Crystal record: Ti2Rh4Ni2B (I4/mmm)

The starting structure is a calculated one from the Alexandria database (agm004566752).

Our DFT code relaxed the cell in r2SCAN, with our DFT code's soft PAW datasets, plane waves to 500 eV, Gaussian smearing of 0.1 eV. A copy was also relaxed with the hybrid HSE06 (our DFT code) and PBEsol (our DFT code).

Computing times, on virtual CPUs of a shared AMD EPYC server
Method | k-points | One run
r2SCAN (our DFT code) | 8×8×8 | 52 s on 1 CPU
r2SCAN (GPAW) | 8×8×8 | not given
PBEsol (our DFT code) | 8×8×8 | 36 s on 1 CPU
SCAN+rVV10 (VASP) | 8×8×8 | not given
r2SCAN (our DFT code, second run) | 8×8×8 | 28 s on 1 CPU
HSE06 (our DFT code) | 8×8×8 | 54 s on 8 CPUs
One run is the wall time to compute the 9-atom cell from scratch, at fixed geometry with those k-points, plus any analysis of its bands, orbitals and charges, which differs between methods.

The properties listed below are for a state with no moment on Ni. HSE06 tends to make a metal's bands too wide and its moments too large, so a GGA is often nearer to measurement. The density of states is a broadened average over interpolated bands, and can be 20% or more from the value at the Fermi level itself. The k-mesh alone can make changes of about 3% in the density of states, so its trend here is hardly resolved.

The crystal is tetragonal (I4/mmm). Its primitive cell in extended XYZ format, in Å:
9
Lattice="0 3.687 -3.9225 0 3.687 3.9225 3.9225 -3.687 0" pbc="T T T"
B 0 0 0
Ti 1.961 1.844 -1.961
Ti 1.961 1.844 1.961
Ni 0 1.918 0
Ni 0 5.456 0
Rh 2.022 0 0
Rh 1.9 3.687 0
Rh 0 3.687 1.9
Rh 0 3.687 -1.9

Property | Method and value
Formation energy (eV/atom) | r2SCAN gives −0.665, HSE06 gives −0.752, PBEsol gives −0.655
Volume per atom (Å³) | r2SCAN gives 12.61, HSE06 gives 12.46, PBEsol gives 12.44
Bulk modulus (GPa) | PBEsol gives 242
Density of states at E_F (states/eV per atom) | r2SCAN gives 0.64, HSE06 gives 0.49, PBEsol gives 0.64
Shear modulus (GPa) | PBEsol gives 97
Debye temperature from elasticity (K) | PBEsol gives 462

It has no band gap in r2SCAN, and the states at the Fermi level are mainly Rh d and Ni d. It has none in HSE06 either.

At 0 K, PBEsol finds no imaginary vibration at the zone centre.